Relaxed structures from a DFT study of Ru on Ga's site in GaN (P63mc)

They can include metastable forms and reference structures, such as a clean host or a free molecule. Learned potentials proposed many of the starting structures, and made any amorphous part.

A periodic cell (Ga69N70Ru, charge +3, atomic moments summing to 1.8 μB), relaxed in r2SCAN:
140
Lattice="9.5516 5.5146 -5.1844 3.1839 11.0292 5.1844 11.1435 -2.7573 5.1844" pbc="T T T"
N 9.55 7.352 -3.347
N 7.959 4.591 -3.237
N 11.143 4.593 -3.238
Ga 6.351 3.662 -2.59
Ga 9.552 3.662 -2.581
Ga 7.887 6.393 -2.576
Ga 11.215 6.395 -2.58
N 7.964 6.435 -0.661
N 11.135 6.436 -0.664
N 9.551 9.181 -0.663
N 1.546 0.949 -0.622
N 6.368 3.675 -0.646
N 9.552 3.673 -0.642
N 12.74 3.676 -0.645
N 15.927 3.672 -0.647
N 14.325 6.433 -0.645
N 12.74 9.192 -0.64
N 11.143 11.944 -0.645
Ga 6.375 1.84 -0.005
Ga 9.546 1.833 -0.016
Ga 12.74 1.838 -0.017
Ga 3.26 1.879 0.02
Ga 4.797 4.607 0.003
Ga 7.962 4.588 -0.004
Ga 11.144 4.589 -0.008
Ga 14.32 4.6 -0.001
Ga 17.435 4.638 0.023
Ga 6.363 7.358 -0.003
Ga 9.551 7.351 -0.001
Ga 12.736 7.358 0
Ga 15.899 7.367 0
Ga 7.956 10.112 -0.008
Ga 11.149 10.106 0
Ga 14.335 10.113 0.004
Ga 12.739 12.841 0
N 4.778 -0.918 1.949
N 3.188 1.842 1.946
N 6.369 1.839 1.945
N 15.918 1.837 1.949
N 1.598 4.596 1.945
N 4.776 4.595 1.948
N 7.959 4.597 1.942
N 11.142 4.599 1.939
N 14.326 4.594 1.948
N 17.506 4.598 1.948
N 6.369 7.352 1.943
N 9.552 7.353 1.938
N 12.732 7.351 1.945
N 15.921 7.35 1.949
N 19.1 7.353 1.946
N 7.962 10.107 1.94
N 11.14 10.109 1.945
N 17.514 10.111 1.946
N 9.55 12.867 1.948
N 12.734 12.87 1.949
N 15.921 12.869 1.946
N 9.549 1.84 1.954
N 12.738 1.84 1.954
N 14.329 10.111 1.956
Ga 11.142 0.932 2.491
Ga 4.796 0.912 2.595
Ga 7.953 0.923 2.578
Ga 14.331 0.921 2.579
Ga 3.199 3.685 2.608
Ga 6.37 3.68 2.588
Ga 9.551 3.689 2.577
Ga 12.729 3.688 2.577
Ga 15.898 3.669 2.595
Ga 4.78 6.434 2.588
Ga 7.962 6.435 2.583
Ga 11.141 6.437 2.585
Ga 14.323 6.436 2.584
Ga 17.498 6.441 2.604
Ga 20.697 6.515 2.605
Ga 6.379 9.184 2.577
Ga 9.553 9.188 2.585
Ga 12.733 9.19 2.582
Ga 15.921 9.192 2.585
Ga 19.102 9.213 2.591
Ga 7.967 11.937 2.578
Ga 11.143 11.943 2.584
Ga 14.329 11.949 2.584
Ga 17.513 11.949 2.583
Ga 15.938 14.693 2.591
N 7.959 0.92 4.536
N 14.331 0.92 4.535
N 6.372 3.677 4.538
N 9.562 3.673 4.533
N 12.727 3.671 4.533
N 15.92 3.675 4.539
N 4.779 6.435 4.539
N 7.966 6.435 4.534
N 11.144 6.431 4.538
N 14.325 6.428 4.54
N 17.51 6.435 4.542
N 3.185 9.188 4.537
N 6.371 9.199 4.534
N 9.55 9.19 4.539
N 12.734 9.188 4.544
N 15.922 9.19 4.545
N 19.107 9.193 4.539
N 7.952 11.942 4.534
N 11.139 11.946 4.54
N 14.329 11.949 4.545
N 17.516 11.95 4.541
N 20.696 11.955 4.537
N 9.592 -1.815 4.561
N 11.146 0.865 4.557
Ru 11.141 -0.921 5.138
Ga 14.326 10.108 5.145
Ga 9.478 1.887 5.205
Ga 12.808 1.883 5.203
Ga 7.953 4.606 5.179
Ga 11.144 4.606 5.183
Ga 14.333 4.599 5.179
Ga 6.375 7.34 5.179
Ga 12.733 7.347 5.165
Ga 15.914 7.349 5.169
Ga 9.554 7.353 5.176
Ga 4.782 10.019 5.206
Ga 7.969 10.104 5.183
Ga 11.138 10.108 5.164
Ga 17.514 10.112 5.168
Ga 20.697 10.1 5.183
Ga 22.286 12.779 5.207
Ga 19.099 12.864 5.184
N 11.146 4.596 7.132
N 14.329 4.596 7.13
N 12.736 7.349 7.138
N 15.919 7.349 7.14
N 9.552 7.353 7.13
N 11.14 10.112 7.138
N 14.325 10.109 7.137
N 17.513 10.111 7.14
Ga 12.721 9.182 7.677
Ga 15.929 9.183 7.676
Ga 12.74 3.696 7.779
Ga 11.133 6.433 7.765
Ga 14.328 6.426 7.763
Ga 9.546 9.182 7.765

A periodic cell (Ga69N70Ru, atomic moments summing to 0.9 μB), relaxed in r2SCAN:
140
Lattice="9.5516 5.5146 -5.1844 3.1839 11.0292 5.1844 11.1435 -2.7573 5.1844" pbc="T T T"
N 7.96 4.591 -3.226
N 11.15 4.579 -3.223
N 9.56 7.361 -3.249
Ga 6.366 3.676 -2.588
Ga 9.552 3.673 -2.587
Ga 7.964 6.438 -2.612
Ga 11.145 6.427 -2.609
N 1.701 0.801 -0.655
N 7.96 6.434 -0.653
N 6.362 3.674 -0.636
N 9.549 3.677 -0.638
N 12.735 3.675 -0.635
N 15.916 3.677 -0.633
N 11.142 6.432 -0.649
N 14.324 6.433 -0.632
N 9.549 9.19 -0.646
N 12.732 9.188 -0.635
N 11.142 11.945 -0.631
Ga 3.213 1.823 0.01
Ga 6.377 1.839 0.006
Ga 9.548 1.843 -0.002
Ga 12.74 1.841 0.001
Ga 4.769 4.592 0.003
Ga 7.955 4.599 -0.007
Ga 11.141 4.596 -0.005
Ga 14.324 4.595 0.005
Ga 17.507 4.608 0.011
Ga 6.367 7.349 -0.007
Ga 9.55 7.353 -0.009
Ga 12.729 7.352 0.002
Ga 15.911 7.359 0.006
Ga 7.959 10.109 -0.004
Ga 11.14 10.106 0.003
Ga 14.324 10.108 0.005
Ga 12.738 12.857 0.007
N 9.538 1.854 1.945
N 7.951 4.602 1.945
N 11.142 4.599 1.95
N 6.367 7.345 1.945
N 9.551 7.353 1.946
N 4.777 -0.919 1.956
N 3.189 1.837 1.957
N 6.366 1.841 1.959
N 12.74 1.847 1.953
N 15.917 1.838 1.96
N 1.593 4.603 1.959
N 4.771 4.594 1.956
N 14.328 4.599 1.956
N 17.506 4.6 1.958
N 12.734 7.356 1.957
N 15.916 7.359 1.96
N 19.091 7.368 1.964
N 7.961 10.109 1.951
N 11.145 10.109 1.958
N 14.327 10.111 1.96
N 17.507 10.116 1.959
N 9.555 12.868 1.957
N 12.739 12.863 1.961
N 15.921 12.863 1.959
Ga 4.777 0.918 2.6
Ga 7.958 0.927 2.599
Ga 14.323 0.918 2.596
Ga 11.133 0.963 2.591
Ga 3.179 3.675 2.598
Ga 6.365 3.68 2.594
Ga 9.543 3.693 2.592
Ga 12.736 3.685 2.594
Ga 15.917 3.677 2.596
Ga 4.776 6.431 2.594
Ga 7.96 6.436 2.59
Ga 11.141 6.437 2.593
Ga 14.325 6.436 2.596
Ga 17.507 6.437 2.598
Ga 20.689 6.441 2.579
Ga 6.376 9.178 2.592
Ga 9.552 9.189 2.594
Ga 12.737 9.193 2.602
Ga 15.917 9.195 2.603
Ga 19.1 9.201 2.6
Ga 7.966 11.946 2.595
Ga 11.144 11.947 2.597
Ga 14.33 11.946 2.603
Ga 17.514 11.951 2.599
Ga 15.925 14.701 2.599
N 9.516 -1.863 4.539
N 11.097 1.075 4.535
N 6.364 3.68 4.549
N 9.532 3.721 4.542
N 12.74 3.701 4.546
N 15.914 3.672 4.548
N 4.779 6.427 4.549
N 7.965 6.436 4.542
N 11.148 6.443 4.546
N 14.329 6.437 4.545
N 17.51 6.431 4.546
N 6.398 9.151 4.542
N 9.562 9.19 4.547
N 7.983 11.94 4.547
N 11.148 11.948 4.547
N 17.513 11.949 4.55
N 7.951 0.93 4.551
N 14.313 0.91 4.552
N 3.19 9.176 4.551
N 12.746 9.197 4.563
N 15.919 9.194 4.561
N 19.103 9.191 4.55
N 14.33 11.947 4.56
N 20.694 11.945 4.552
Ru 11.195 -0.883 5.072
Ga 9.508 1.895 5.203
Ga 12.739 1.873 5.196
Ga 7.949 4.613 5.188
Ga 11.138 4.608 5.186
Ga 14.331 4.605 5.189
Ga 6.377 7.336 5.188
Ga 15.92 7.349 5.181
Ga 9.554 7.355 5.187
Ga 12.74 7.354 5.187
Ga 4.803 10.047 5.2
Ga 7.967 10.1 5.187
Ga 11.146 10.115 5.189
Ga 14.334 10.116 5.214
Ga 17.515 10.113 5.186
Ga 20.693 10.108 5.19
Ga 19.103 12.868 5.19
Ga 22.296 12.854 5.196
N 11.142 4.599 7.141
N 14.328 4.595 7.142
N 12.738 7.35 7.141
N 15.924 7.335 7.128
N 9.553 7.356 7.142
N 11.141 10.118 7.142
N 17.52 10.112 7.138
N 14.339 10.12 7.196
Ga 12.733 3.681 7.786
Ga 11.142 6.434 7.784
Ga 14.332 6.431 7.782
Ga 9.55 9.193 7.784
Ga 12.725 9.186 7.771
Ga 15.95 9.162 7.773

A periodic cell (Ga69N70Ru, charge +2, atomic moments summing to 0.9 μB), relaxed in r2SCAN:
140
Lattice="9.5516 5.5146 -5.1844 3.1839 11.0292 5.1844 11.1435 -2.7573 5.1844" pbc="T T T"
N 9.55 7.351 -3.309
N 7.958 4.589 -3.233
N 11.145 4.592 -3.24
Ga 6.355 3.666 -2.588
Ga 9.554 3.667 -2.586
Ga 7.914 6.407 -2.585
Ga 11.178 6.41 -2.595
N 7.966 6.436 -0.658
N 11.139 6.436 -0.661
N 9.552 9.183 -0.66
N 1.585 0.951 -0.643
N 6.369 3.676 -0.641
N 9.554 3.675 -0.643
N 12.738 3.676 -0.644
N 15.92 3.672 -0.642
N 14.329 6.433 -0.638
N 12.74 9.192 -0.635
N 11.145 11.947 -0.639
Ga 6.373 1.84 -0.001
Ga 9.547 1.836 -0.013
Ga 12.739 1.839 -0.012
Ga 3.241 1.869 0.023
Ga 4.791 4.604 0.007
Ga 7.963 4.592 -0.004
Ga 11.144 4.594 -0.008
Ga 14.32 4.599 0.002
Ga 17.447 4.63 0.02
Ga 6.367 7.357 -0.004
Ga 9.554 7.353 -0.002
Ga 12.734 7.355 -0.001
Ga 15.909 7.364 0.002
Ga 7.96 10.111 -0.007
Ga 11.146 10.107 -0.001
Ga 14.334 10.113 0.004
Ga 12.74 12.851 0.002
N 9.547 1.842 1.949
N 7.96 4.598 1.944
N 11.144 4.598 1.943
N 6.37 7.352 1.945
N 9.553 7.353 1.943
N 12.733 7.351 1.948
N 19.101 7.355 1.944
N 7.962 10.109 1.943
N 11.141 10.109 1.948
N 17.514 10.11 1.949
N 15.922 12.869 1.949
N 4.778 -0.916 1.951
N 3.187 1.842 1.956
N 6.368 1.839 1.95
N 12.738 1.841 1.951
N 15.918 1.837 1.953
N 1.597 4.596 1.954
N 4.776 4.596 1.954
N 14.327 4.595 1.952
N 17.506 4.598 1.953
N 15.92 7.352 1.952
N 14.328 10.111 1.957
N 9.55 12.867 1.952
N 12.735 12.868 1.952
Ga 11.141 0.935 2.522
Ga 4.787 0.917 2.599
Ga 7.955 0.924 2.582
Ga 14.329 0.92 2.586
Ga 3.194 3.683 2.608
Ga 6.37 3.679 2.591
Ga 9.552 3.687 2.579
Ga 12.732 3.684 2.584
Ga 15.904 3.671 2.597
Ga 4.78 6.434 2.591
Ga 7.963 6.435 2.585
Ga 11.142 6.435 2.588
Ga 14.324 6.435 2.587
Ga 17.504 6.44 2.599
Ga 20.693 6.474 2.59
Ga 6.377 9.186 2.579
Ga 9.552 9.189 2.587
Ga 12.734 9.19 2.587
Ga 15.92 9.193 2.589
Ga 19.104 9.204 2.591
Ga 7.964 11.941 2.584
Ga 11.143 11.944 2.587
Ga 14.33 11.948 2.589
Ga 17.514 11.949 2.586
Ga 15.932 14.699 2.591
N 7.964 0.921 4.539
N 11.168 0.897 4.535
N 14.334 0.922 4.542
N 6.372 3.677 4.542
N 9.563 3.673 4.535
N 12.733 3.674 4.539
N 15.921 3.676 4.543
N 4.78 6.436 4.543
N 7.965 6.435 4.538
N 11.145 6.431 4.542
N 14.326 6.43 4.542
N 17.512 6.435 4.542
N 3.189 9.191 4.539
N 6.372 9.2 4.536
N 9.551 9.191 4.542
N 12.734 9.189 4.548
N 15.92 9.191 4.548
N 19.106 9.192 4.54
N 7.957 11.946 4.539
N 11.141 11.947 4.542
N 14.329 11.947 4.548
N 17.515 11.948 4.542
N 20.693 11.949 4.542
N 9.55 -1.839 4.571
Ru 11.126 -0.929 5.114
Ga 9.507 1.872 5.196
Ga 12.79 1.872 5.206
Ga 7.958 4.602 5.181
Ga 11.148 4.603 5.185
Ga 14.333 4.598 5.183
Ga 6.373 7.346 5.181
Ga 12.735 7.347 5.172
Ga 15.917 7.349 5.172
Ga 9.555 7.354 5.18
Ga 4.783 10.051 5.197
Ga 7.968 10.109 5.186
Ga 11.139 10.11 5.172
Ga 14.325 10.108 5.163
Ga 17.515 10.112 5.173
Ga 20.695 10.101 5.186
Ga 22.285 12.794 5.204
Ga 19.098 12.864 5.187
N 11.147 4.595 7.135
N 14.328 4.595 7.135
N 12.734 7.348 7.141
N 15.92 7.347 7.135
N 9.553 7.354 7.134
N 11.139 10.111 7.141
N 14.323 10.107 7.148
N 17.514 10.111 7.137
Ga 12.719 9.181 7.704
Ga 15.931 9.181 7.707
Ga 12.738 3.687 7.783
Ga 11.135 6.43 7.771
Ga 14.329 6.427 7.766
Ga 9.544 9.185 7.772

A periodic cell (Ga69N70Ru, charge -1, atomic moments summing to 3.6 μB), relaxed in r2SCAN:
140
Lattice="9.5516 5.5146 -5.1844 3.1839 11.0292 5.1844 11.1435 -2.7573 5.1844" pbc="T T T"
N 7.953 4.593 -3.221
N 11.146 4.597 -3.229
N 9.512 7.371 -2.975
Ga 6.366 3.673 -2.588
Ga 9.549 3.687 -2.592
Ga 11.139 6.435 -2.571
Ga 7.92 6.423 -2.547
N 6.37 3.673 -0.631
N 9.551 3.678 -0.637
N 12.729 3.675 -0.642
N 15.896 3.678 -0.636
N 7.938 6.42 -0.592
N 11.158 6.422 -0.606
N 14.327 6.433 -0.631
N 9.549 9.215 -0.591
N 12.731 9.188 -0.631
N 11.147 11.948 -0.631
Ga 3.208 1.838 -0.002
Ga 6.386 1.837 0.01
Ga 9.557 1.839 -0.002
Ga 12.741 1.839 -0.005
Ga 4.777 4.597 0.004
Ga 7.958 4.587 0.018
Ga 11.143 4.589 0.012
Ga 14.317 4.592 0.003
Ga 17.516 4.589 -0.004
Ga 6.36 7.354 0.018
Ga 9.55 7.353 -0.015
Ga 12.736 7.35 0.011
Ga 15.924 7.35 0.002
Ga 7.95 10.116 0.017
Ga 11.145 10.115 0.016
Ga 14.324 10.106 0.002
Ga 12.737 12.871 0.002
N 9.546 1.839 1.941
N 12.743 1.841 1.94
N 4.777 -0.918 1.955
N 3.185 1.836 1.96
N 6.369 1.839 1.962
N 15.922 1.842 1.955
N 1.588 4.601 1.968
N 4.773 4.595 1.96
N 7.96 4.589 1.968
N 11.142 4.589 1.964
N 14.32 4.597 1.955
N 17.496 4.596 1.958
N 6.364 7.352 1.968
N 9.553 7.354 1.952
N 12.738 7.356 1.963
N 15.919 7.354 1.956
N 19.097 7.362 1.956
N 7.952 10.114 1.968
N 11.148 10.114 1.967
N 14.326 10.111 1.954
N 17.508 10.116 1.955
N 9.554 12.864 1.956
N 12.738 12.872 1.955
N 15.92 12.867 1.954
Ga 4.775 0.919 2.599
Ga 7.965 0.918 2.597
Ga 11.144 0.922 2.6
Ga 14.328 0.921 2.591
Ga 3.174 3.674 2.596
Ga 6.366 3.675 2.6
Ga 9.553 3.666 2.606
Ga 12.735 3.669 2.606
Ga 15.911 3.679 2.596
Ga 4.774 6.433 2.6
Ga 7.963 6.433 2.592
Ga 11.142 6.431 2.592
Ga 14.327 6.432 2.594
Ga 17.516 6.43 2.59
Ga 20.682 6.466 2.638
Ga 6.361 9.193 2.604
Ga 9.55 9.192 2.592
Ga 12.737 9.192 2.6
Ga 15.919 9.192 2.592
Ga 19.103 9.194 2.588
Ga 7.959 11.954 2.603
Ga 11.146 11.954 2.597
Ga 14.328 11.95 2.593
Ga 17.516 11.954 2.59
Ga 15.919 14.709 2.591
N 4.963 11.848 4.427
N 9.449 -1.899 4.507
N 7.957 0.921 4.549
N 14.337 0.924 4.545
N 11.15 1.033 4.502
N 7.967 6.431 4.547
N 11.146 6.433 4.545
N 14.33 6.436 4.541
N 17.516 6.428 4.545
N 3.187 9.184 4.544
N 9.555 9.188 4.544
N 12.738 9.19 4.546
N 15.923 9.192 4.543
N 19.103 9.185 4.54
N 11.156 11.949 4.545
N 14.333 11.949 4.541
N 17.515 11.953 4.537
N 6.365 3.677 4.553
N 9.543 3.688 4.555
N 12.752 3.694 4.555
N 15.918 3.679 4.552
N 4.777 6.427 4.553
N 6.384 9.162 4.553
N 7.999 11.949 4.553
N 20.686 11.925 4.551
Ga 9.566 1.829 5.179
Ga 12.727 1.836 5.188
Ga 7.961 4.597 5.186
Ga 11.147 4.591 5.185
Ga 14.33 4.603 5.192
Ga 6.375 7.342 5.186
Ga 15.921 7.347 5.169
Ga 9.558 7.353 5.187
Ga 12.737 7.351 5.184
Ga 4.787 10.099 5.179
Ga 7.961 10.111 5.184
Ga 11.145 10.112 5.183
Ga 14.327 10.111 5.185
Ga 17.521 10.118 5.168
Ga 20.691 10.103 5.188
Ga 19.109 12.87 5.184
Ga 22.284 12.876 5.185
Ru 11.298 -1.008 5.332
N 11.144 4.598 7.139
N 14.329 4.596 7.145
N 12.737 7.349 7.128
N 15.919 7.334 7.11
N 9.556 7.356 7.139
N 11.139 10.117 7.126
N 14.332 10.109 7.13
N 17.533 10.124 7.109
Ga 15.942 9.183 7.724
Ga 12.736 3.68 7.783
Ga 11.15 6.437 7.786
Ga 14.327 6.439 7.777
Ga 9.556 9.196 7.784
Ga 12.734 9.194 7.789

A periodic cell (Ga35N36Ru, charge +3, net moment 2 μB), relaxed in HSE06:
72
Lattice="9.5516 0 0 4.7758 8.2719 0 0 0 10.3689" pbc="T T T"
Ga 3.254 1.888 0.032
Ga 6.31 1.885 0.032
Ga 4.786 4.6 0.009
Ga 7.897 4.635 0.031
Ga 11.223 4.629 0.032
Ga 6.372 7.275 0.031
Ga 12.747 7.276 0.031
Ga 9.559 7.355 0.02
N 9.554 1.836 1.82
N 3.19 1.841 1.954
N 6.367 1.842 1.954
N 4.779 4.594 1.952
N 7.958 4.596 1.952
N 11.152 4.593 1.953
N 6.37 7.346 1.952
N 12.741 7.344 1.954
N 9.555 7.351 1.959
Ga 1.671 0.874 2.614
Ga 4.779 0.907 2.613
Ga 7.885 0.872 2.615
Ga 3.198 3.681 2.617
Ga 6.361 3.682 2.617
Ga 9.554 3.762 2.614
Ga 4.78 6.42 2.616
Ga 7.974 6.438 2.614
Ga 11.137 6.437 2.613
N 1.595 0.923 4.534
N 7.97 0.923 4.535
N 9.558 3.674 4.535
N 4.784 0.922 4.552
N 3.193 3.68 4.554
N 6.375 3.681 4.554
N 4.785 6.436 4.553
N 7.968 6.437 4.553
N 11.152 6.436 4.551
Ga 3.2 1.849 5.177
Ga 6.366 1.849 5.179
Ga 9.558 1.84 5.153
Ga 4.784 4.599 5.191
Ga 7.957 4.603 5.181
Ga 11.162 4.602 5.178
Ga 6.374 7.344 5.18
Ga 12.746 7.343 5.178
Ga 9.56 7.356 5.188
N 3.186 1.838 7.144
N 6.369 1.838 7.145
N 9.552 1.835 7.129
N 4.78 4.595 7.143
N 7.964 4.594 7.149
N 11.147 4.593 7.145
N 12.739 7.349 7.145
N 6.372 7.353 7.148
N 9.555 7.352 7.141
Ga 1.602 0.916 7.673
Ga 7.953 0.912 7.673
Ga 9.557 3.681 7.673
Ga 4.778 0.911 7.758
Ga 3.194 3.679 7.762
Ga 6.366 3.679 7.763
Ga 4.78 6.426 7.763
Ga 7.971 6.437 7.761
Ga 11.14 6.436 7.758
N 4.781 0.916 9.726
N 3.195 3.681 9.723
N 6.378 3.679 9.725
N 4.785 6.439 9.725
N 7.975 6.44 9.725
N 11.144 6.436 9.725
N 1.536 0.973 9.759
N 8.017 0.953 9.759
N 9.569 3.597 9.757
Ru 9.55 1.835 10.334

A periodic cell (Ga35N36Ru, charge +2, net moment 1 μB), relaxed in HSE06:
72
Lattice="9.5516 0 0 4.7758 8.2719 0 0 0 10.3689" pbc="T T T"
Ga 3.237 1.88 0.031
Ga 6.323 1.881 0.028
Ga 4.794 4.605 0.006
Ga 7.93 4.628 0.02
Ga 11.205 4.618 0.03
Ga 6.383 7.307 0.02
Ga 12.749 7.29 0.027
Ga 9.565 7.359 0.015
N 9.558 1.839 1.865
N 7.965 4.6 1.949
N 6.377 7.35 1.949
N 3.192 1.843 1.961
N 6.369 1.845 1.958
N 4.784 4.597 1.952
N 11.154 4.594 1.96
N 12.744 7.346 1.957
N 9.561 7.355 1.956
Ga 1.632 0.895 2.596
Ga 4.78 0.914 2.609
Ga 7.918 0.892 2.603
Ga 3.199 3.683 2.611
Ga 6.369 3.685 2.608
Ga 9.554 3.718 2.596
Ga 4.786 6.427 2.607
Ga 7.976 6.439 2.604
Ga 11.143 6.435 2.609
N 1.598 0.927 4.535
N 7.975 0.926 4.537
N 9.563 3.676 4.536
N 4.79 6.439 4.55
N 7.973 6.44 4.548
N 4.788 0.925 4.552
N 3.198 3.683 4.552
N 6.38 3.684 4.551
N 11.156 6.439 4.551
Ga 3.199 1.849 5.176
Ga 9.563 1.843 5.166
Ga 6.374 1.85 5.177
Ga 4.788 4.601 5.188
Ga 7.967 4.604 5.178
Ga 11.161 4.602 5.177
Ga 12.749 7.349 5.177
Ga 6.38 7.352 5.177
Ga 9.564 7.359 5.186
N 3.19 1.841 7.139
N 6.373 1.841 7.143
N 9.554 1.835 7.142
N 4.784 4.597 7.141
N 7.967 4.598 7.14
N 11.152 4.595 7.139
N 6.377 7.353 7.139
N 9.561 7.355 7.14
N 12.743 7.351 7.142
Ga 1.607 0.916 7.707
Ga 7.954 0.912 7.701
Ga 9.559 3.686 7.708
Ga 4.78 0.917 7.762
Ga 3.195 3.68 7.768
Ga 6.373 3.683 7.766
Ga 4.786 6.431 7.765
Ga 7.973 6.438 7.76
Ga 11.146 6.434 7.762
N 4.783 0.922 9.727
N 1.58 0.974 9.731
N 9.591 3.634 9.728
N 3.204 3.687 9.728
N 6.387 3.686 9.725
N 4.794 6.445 9.725
N 7.98 6.443 9.721
N 11.15 6.435 9.727
N 7.978 0.931 9.767
Ru 9.539 1.826 10.308

A periodic cell (Ga35N36Ru, charge +1), relaxed in HSE06:
72
Lattice="9.5516 0 0 4.7758 8.2719 0 0 0 10.3689" pbc="T T T"
Ga 3.21 1.859 0.013
Ga 6.345 1.858 0.015
Ga 7.945 4.616 0.01
Ga 11.173 4.609 0.012
Ga 6.379 7.33 0.01
Ga 12.738 7.323 0.015
Ga 9.556 7.356 0.003
N 9.552 1.838 1.905
N 4.779 4.597 1.947
N 3.187 1.841 1.953
N 6.368 1.841 1.954
N 7.961 4.597 1.95
N 11.148 4.596 1.952
N 6.371 7.352 1.95
N 9.554 7.354 1.951
N 12.738 7.351 1.954
Ga 1.605 0.914 2.586
Ga 4.777 0.917 2.597
Ga 7.95 0.913 2.591
Ga 3.191 3.68 2.598
Ga 6.367 3.681 2.597
Ga 9.554 3.689 2.587
Ga 4.78 6.431 2.597
Ga 7.965 6.436 2.597
Ga 11.143 6.435 2.596
N 1.596 0.926 4.537
N 4.783 0.923 4.544
N 7.968 0.925 4.54
N 3.193 3.683 4.544
N 6.375 3.683 4.544
N 9.558 3.679 4.537
N 4.784 6.438 4.544
N 7.969 6.44 4.544
N 11.149 6.439 4.543
Ga 3.193 1.847 5.173
Ga 6.37 1.847 5.175
Ga 9.558 1.843 5.173
Ga 4.783 4.601 5.184
Ga 7.964 4.602 5.175
Ga 11.154 4.601 5.174
Ga 6.375 7.355 5.175
Ga 9.559 7.358 5.184
Ga 12.743 7.352 5.174
N 3.188 1.842 7.13
N 6.366 1.842 7.132
N 4.779 4.597 7.138
N 7.96 4.598 7.133
N 11.149 4.596 7.13
N 12.738 7.348 7.131
N 6.371 7.351 7.133
N 9.554 7.354 7.138
N 9.552 1.837 7.15
Ga 1.608 0.914 7.734
Ga 7.945 0.91 7.731
Ga 9.555 3.692 7.735
Ga 4.776 0.92 7.765
Ga 3.188 3.679 7.769
Ga 6.369 3.679 7.769
Ga 4.779 6.434 7.769
Ga 7.963 6.435 7.768
Ga 11.144 6.433 7.765
N 1.599 0.928 9.721
N 4.779 0.924 9.726
N 7.954 0.916 9.722
N 3.191 3.682 9.727
N 6.379 3.68 9.728
N 9.561 3.679 9.72
N 4.784 6.444 9.728
N 7.968 6.439 9.724
N 11.147 6.435 9.726
Ru 9.544 1.833 10.292
Ga 4.784 4.601 10.365

A periodic cell (Ga35N36Ru, charge -1, net moment 4 μB), relaxed in HSE06:
72
Lattice="9.5516 0 0 4.7758 8.2719 0 0 0 10.3689" pbc="T T T"
Ru 9.601 1.823 0.066
N 4.776 4.595 1.95
N 9.552 7.351 1.948
N 3.178 1.834 1.955
N 6.362 1.835 1.958
N 7.96 4.595 1.952
N 11.139 4.592 1.957
N 12.73 7.348 1.958
N 6.369 7.355 1.95
N 9.532 1.832 2.186
Ga 1.589 0.915 2.614
Ga 4.772 0.917 2.582
Ga 7.938 0.907 2.63
Ga 3.179 3.674 2.579
Ga 6.371 3.674 2.581
Ga 9.546 3.681 2.617
Ga 4.776 6.438 2.579
Ga 7.96 6.433 2.578
Ga 11.142 6.429 2.584
N 4.784 0.918 4.538
N 3.193 3.682 4.535
N 6.372 3.679 4.538
N 4.781 6.435 4.536
N 7.969 6.438 4.535
N 11.148 6.438 4.54
N 1.615 0.913 4.574
N 7.946 0.911 4.583
N 9.558 3.699 4.576
Ga 3.2 1.844 5.179
Ga 6.365 1.843 5.19
Ga 9.556 1.841 5.17
Ga 4.782 4.599 5.178
Ga 7.96 4.604 5.184
Ga 11.155 4.604 5.184
Ga 6.377 7.347 5.179
Ga 12.739 7.347 5.19
Ga 9.557 7.355 5.184
N 3.205 1.849 7.118
N 6.362 1.845 7.13
N 9.555 1.835 7.13
N 4.779 4.595 7.132
N 7.948 4.601 7.123
N 11.163 4.6 7.124
N 6.37 7.332 7.117
N 12.741 7.339 7.13
N 9.555 7.352 7.139
Ga 1.613 0.909 7.74
Ga 4.78 0.923 7.786
Ga 7.957 0.915 7.776
Ga 3.189 3.676 7.776
Ga 6.371 3.677 7.776
Ga 9.554 3.687 7.758
Ga 4.78 6.434 7.776
Ga 7.96 6.43 7.785
Ga 11.151 6.43 7.787
N 1.752 0.851 9.634
N 7.838 0.848 9.678
N 4.787 0.926 9.734
N 3.201 3.684 9.73
N 6.378 3.682 9.728
N 9.572 3.828 9.651
N 4.788 6.438 9.728
N 7.965 6.434 9.732
N 11.155 6.434 9.734
Ga 3.2 1.837 10.36
Ga 6.378 1.837 10.361
Ga 4.789 4.602 10.361
Ga 7.985 4.594 10.354
Ga 11.145 4.601 10.361
Ga 6.384 7.367 10.354
Ga 9.559 7.355 10.354
Ga 12.736 7.358 10.361

A periodic cell (Ga35N36Ru, net moment 1 μB), relaxed in HSE06:
72
Lattice="9.5516 0 0 4.7758 8.2719 0 0 0 10.3689" pbc="T T T"
Ga 3.204 1.825 0.002
Ga 6.381 1.848 0.002
Ga 7.933 4.629 0.017
Ga 11.15 4.628 0.008
Ga 6.376 7.315 0.013
Ga 12.755 7.35 0.003
N 9.563 1.853 1.934
N 4.772 4.591 1.947
N 9.555 7.354 1.945
N 3.188 1.836 1.952
N 6.371 1.84 1.951
N 7.952 4.604 1.964
N 11.146 4.603 1.956
N 6.368 7.344 1.961
N 12.74 7.354 1.952
Ga 1.591 0.917 2.579
Ga 4.781 0.918 2.588
Ga 7.972 0.927 2.573
Ga 3.182 3.675 2.588
Ga 6.364 3.677 2.59
Ga 9.549 3.683 2.584
Ga 4.775 6.428 2.59
Ga 7.966 6.441 2.596
Ga 11.146 6.441 2.591
N 1.592 0.925 4.545
N 4.785 0.923 4.54
N 7.977 0.93 4.54
N 3.188 3.68 4.54
N 6.369 3.682 4.541
N 9.556 3.68 4.548
N 4.78 6.432 4.54
N 7.969 6.442 4.543
N 11.15 6.443 4.542
Ga 3.191 1.841 5.172
Ga 6.376 1.843 5.171
Ga 9.561 1.847 5.2
Ga 4.778 4.597 5.183
Ga 7.959 4.603 5.174
Ga 11.151 4.604 5.175
Ga 6.371 7.353 5.172
Ga 9.558 7.359 5.183
Ga 12.745 7.359 5.17
N 3.19 1.835 7.125
N 6.369 1.839 7.125
N 4.77 4.588 7.136
N 7.947 4.601 7.122
N 11.148 4.602 7.127
N 6.365 7.338 7.119
N 12.74 7.349 7.122
N 9.553 7.353 7.136
N 9.562 1.846 7.185
Ga 1.619 0.892 7.765
Ga 4.781 0.921 7.771
Ga 7.949 0.909 7.758
Ga 3.177 3.67 7.772
Ga 6.366 3.675 7.771
Ga 9.545 3.718 7.767
Ga 4.775 6.428 7.77
Ga 7.958 6.434 7.776
Ga 11.149 6.438 7.772
N 1.676 0.822 9.709
N 4.797 0.924 9.725
N 7.946 0.898 9.713
N 3.169 3.667 9.728
N 6.367 3.681 9.726
N 9.52 3.823 9.713
N 4.781 6.42 9.725
N 7.966 6.441 9.723
N 11.16 6.452 9.725
Ru 9.595 1.879 10.259
Ga 4.767 4.585 10.363
Ga 9.555 7.355 10.359
